Relaxed structures: Lu2TaNbO8

A uniaxial stress strained Lu2TaNbO8 along [001]. Positive strain is tensile. Indices refer to the conventional cell of the ordered crystal (Immm). The atoms and the rest of the lattice relaxed, so that the only stress is the imposed one.

Lu2TaNbO8 (Immm), -1.2% uniaxial strain along [001], relaxed in r2SCAN (VASP):
{"group": "Immm", "cell": {"a": 6.422, "b": 6.848, "c": 6.947}, "sites": [["Lu", "4f", 0.2496, 0, 0.5], ["Nb", "2a", 0, 0, 0], ["O", "4g", 0, 0.2828, 0], ["O", "4h", 0, 0.2152, 0.5], ["O", "8m", 0.2487, 0.5, 0.3188], ["Ta", "2b", 0, 0.5, 0.5]]}

Lu2TaNbO8 (Immm), -1.2% uniaxial strain along [001], relaxed in PBEsol (VASP):
{"group": "Immm", "cell": {"a": 6.39, "b": 6.834, "c": 6.925}, "sites": [["Lu", "4f", 0.2497, 0, 0.5], ["Nb", "2a", 0, 0, 0], ["O", "4g", 0, 0.2832, 0], ["O", "4h", 0, 0.2146, 0.5], ["O", "8m", 0.249, 0.5, 0.3184], ["Ta", "2b", 0, 0.5, 0.5]]}

Lu2TaNbO8 (Immm), +1.2% uniaxial strain along [001], relaxed in r2SCAN (VASP):
{"group": "Immm", "cell": {"a": 6.386, "b": 6.853, "c": 7.116}, "sites": [["Lu", "4f", 0.2497, 0, 0.5], ["Nb", "2a", 0, 0, 0], ["O", "4g", 0, 0.2831, 0], ["O", "4h", 0, 0.215, 0.5], ["O", "8m", 0.2487, 0.5, 0.3199], ["Ta", "2b", 0, 0.5, 0.5]]}

Lu2TaNbO8 (Immm), +1.2% uniaxial strain along [001], relaxed in PBEsol (VASP):
{"group": "Immm", "cell": {"a": 6.353, "b": 6.84, "c": 7.094}, "sites": [["Lu", "4f", 0.2498, 0, 0.5], ["Nb", "2a", 0, 0, 0], ["O", "4g", 0, 0.2835, 0], ["O", "4h", 0, 0.2144, 0.5], ["O", "8m", 0.249, 0.5, 0.3195], ["Ta", "2b", 0, 0.5, 0.5]]}

Lu2TaNbO8 (Immm), +2.4% uniaxial strain along [001], relaxed in r2SCAN (VASP):
{"group": "Immm", "cell": {"a": 6.372, "b": 6.854, "c": 7.2}, "sites": [["Lu", "4f", 0.2497, 0, 0.5], ["Nb", "2a", 0, 0, 0], ["O", "4g", 0, 0.2833, 0], ["O", "4h", 0, 0.2149, 0.5], ["O", "8m", 0.2487, 0.5, 0.3208], ["Ta", "2b", 0, 0.5, 0.5]]}

Lu2TaNbO8 (Immm), +2.4% uniaxial strain along [001], relaxed in PBEsol (VASP):
{"group": "Immm", "cell": {"a": 6.338, "b": 6.842, "c": 7.178}, "sites": [["Lu", "4f", 0.2498, 0, 0.5], ["Nb", "2a", 0, 0, 0], ["O", "4g", 0, 0.2837, 0], ["O", "4h", 0, 0.2143, 0.5], ["O", "8m", 0.249, 0.5, 0.3204], ["Ta", "2b", 0, 0.5, 0.5]]}

Lu2TaNbO8 (Immm), +2.4% uniaxial strain along [001], other dimensions held, relaxed in r2SCAN (VASP):
{"group": "Immm", "cell": {"a": 6.403, "b": 6.851, "c": 7.2}, "sites": [["Lu", "4f", 0.2497, 0, 0.5], ["Nb", "2a", 0, 0, 0], ["O", "4g", 0, 0.2835, 0], ["O", "4h", 0, 0.2146, 0.5], ["O", "8m", 0.2486, 0.5, 0.3211], ["Ta", "2b", 0, 0.5, 0.5]]}

Lu2TaNbO8 (Immm), +2.4% uniaxial strain along [001], other dimensions held, relaxed in PBEsol (VASP):
{"group": "Immm", "cell": {"a": 6.371, "b": 6.837, "c": 7.178}, "sites": [["Lu", "4f", 0.2498, 0, 0.5], ["Nb", "2a", 0, 0, 0], ["O", "4g", 0, 0.2839, 0], ["O", "4h", 0, 0.214, 0.5], ["O", "8m", 0.249, 0.5, 0.3208], ["Ta", "2b", 0, 0.5, 0.5]]}
